Magnetic moments of Gd3Co6Ga2 (Im-3m)

The starting structure is that of Pr3Ni6Ga2 (Im-3m), with Pr replaced by Gd, and Ni replaced by Co.

VASP relaxed the atoms and the lattice in PBE+U, with PBE PAW potentials (Co, Ga_d, Gd), a 520 eV cutoff, Gaussian smearing of 0.1 eV, U = 6 eV on Gd f and 4×4×4 k-points along the computed cell's own vectors. The spins are collinear and spin–orbit coupling is left out, so no moment has an orbital part. An atom's moment is the part within a sphere round it, so the atoms' moments needn't add up to the cell's. In a test, such moments on V to Ni lay typically 0.2 to 0.4 μB from measured ordered moments. In a test, a search of spin orders like the one below ended with antiparallel spins for three in four known antiferromagnets, and with parallel ones for seven in eight ferromagnets.

Computing times, on virtual CPUs of a shared Intel Xeon server
Method | k-points | Work | Runs | Total CPU time
PBE+U (VASP) | 4×4×4 | 1 cell of 22 atoms, relaxed | 4 | 28 h
A total includes any relaxation, mostly from another method's geometry, and further runs for band edges, spin states, other properties or references, whose cells and meshes can differ.

The PBE+U formation energy is against the pure elements, each relaxed by the same method, and has no fitted corrections. In a test on known compounds, such values lay typically 0.05 eV per atom from measured enthalpies, and over 0.18 in one case of ten. It doesn't show whether the crystal is stable against other compounds.

The crystal is cubic (Im-3m). Its 22-atom cell in POSCAR format:
Gd3Co6Ga2
1.0
-4.4708 4.4708 4.4708
4.4708 -4.4708 4.4708
4.4708 4.4708 -4.4708
Co Ga Gd
12 4 6
Direct
0.3397 0.3397 0.6793
0.6603 0 0.3397
0 0.6603 0.3397
0.6603 0.3397 0
0.3397 0.6793 0.3397
0 0.3397 0.6603
0.3397 0.6603 0
0.3397 0 0.6603
0.6793 0.3397 0.3397
0.6603 0.6603 0.3207
0.6603 0.3207 0.6603
0.3207 0.6603 0.6603
0 0 0.5
0 0.5 0
0.5 0 0
0.5 0.5 0.5
0.7104 0.7104 0
0.2896 0 0.2896
0 0.2896 0.2896
0.2896 0.2896 0
0.7104 0 0.7104
0 0.7104 0.7104

Spin moments in μB, in the same order of atoms:
PBE+U: −1.01 −1.01 −1.01 −1.01 −1.01 −1.01 −1.01 −1.01 −1.01 −1.01 −1.01 −1.01 0.06 0.06 0.06 0.06 7.04 7.04 7.04 7.04 7.04 7.04

Property | Method and value
Net spin moment of the 22-atom cell | PBE+U gives 33.60 μB
Formation energy | PBE+U gives −0.277 eV/atom
Volume | PBE+U gives 16.25 Å³ per atom

In PBE+U the state given has antiparallel spins that don't cancel, and no gap or one of under 0.1 eV. Its spins started with sizes of 2.5 μB on Co and 7 μB on Gd. The crystal was first relaxed from a start with the spin of Gd opposed to those of the 3d metals, and one other pattern of signs was then tried at that geometry. The first state is the one given. The other had parallel spins, with a net moment of 51.87 μB for this cell, and lay 38 meV per atom of Co or Gd above it. An order that wasn't tried may lie lower. The relaxation kept the symmetry of the atoms and their starting spins. Any distortions of under 0.02 Å were then averaged out.